Crystal record: BaLa2ZrO6 (P21/c)

The starting structure is that of LaLuO3 (Pnma), with Lu replaced by equal parts of Ba and Zr in one ordered arrangement.

How was it computed?
We optimised the atoms and lattice with plane-wave PBEsol in VASP, keeping the symmetry. We then ran the hybrid HSE06@PBE (GPAW) on the result. For comparison we relaxed it with the machine-learned potential MACE-MPA-0.

Computing times, on virtual CPUs of a shared server
Method | k-points | One run
PBEsol (VASP) | 2×4×4 | not given
HSE06@PBE (GPAW) | 1×2×2 | 3.2 min on 6 CPUs
MACE-MPA-0 | n/a | under 1 s on 1 CPU
One run is the wall time to compute the 20-atom cell from scratch, at fixed geometry with those k-points, plus any analysis of its bands, orbitals and charges, which differs between methods.

The HSE06@PBE k-mesh misses a band edge, which was reached by a step of 0.22 eV along the PBEsol bands.

Where are the atoms?
Monoclinic, P21/c (No. 14), with a = 10.092 Å, b = 5.530 Å, c = 6.013 Å, β = 91.0°
O 4e (0.1446, 0.699, 0.295), 4e (0.5539, 0.206, 0.211), 4e (0.3081, 0.127, 0.448)
Zr 2d (1/2, 0, 1/2)
Ba 2c (0, 0, 1/2)
La 4e (0.2825, 0.958, 0.057)

Ba has 4 O at 2.53 to 2.55 Å; La has 6 O at 2.26 to 2.55 Å; Zr has 6 O at 2.08 to 2.16 Å.

What does the calculation predict?
Property | PBEsol | HSE06@PBE | MACE-MPA-0
Band gap (eV) | 2.34 | 3.95 | n/a
Formation energy (eV/atom) | −3.247 | n/a | −3.296
Volume per atom (Å³) | 16.78 | n/a | 17.45
Bulk modulus (GPa) | 93 | n/a | 87
Harmonic-mean electron mass (m_e) | 0.645 | n/a | n/a
Long-wavelength refractive index | 2.16 | n/a | n/a
Shear modulus (GPa) | 43 | n/a | 39
Debye temperature from elasticity (K) | 349 | n/a | 335
Highest TO phonon at Γ (cm⁻¹) | 673 | n/a | 622

In PBEsol the valence edge is mainly O p.

What is known of its stability?
At 0 K, PBEsol finds it unstable, with imaginary vibration at the zone centre (down to 59i cm⁻¹).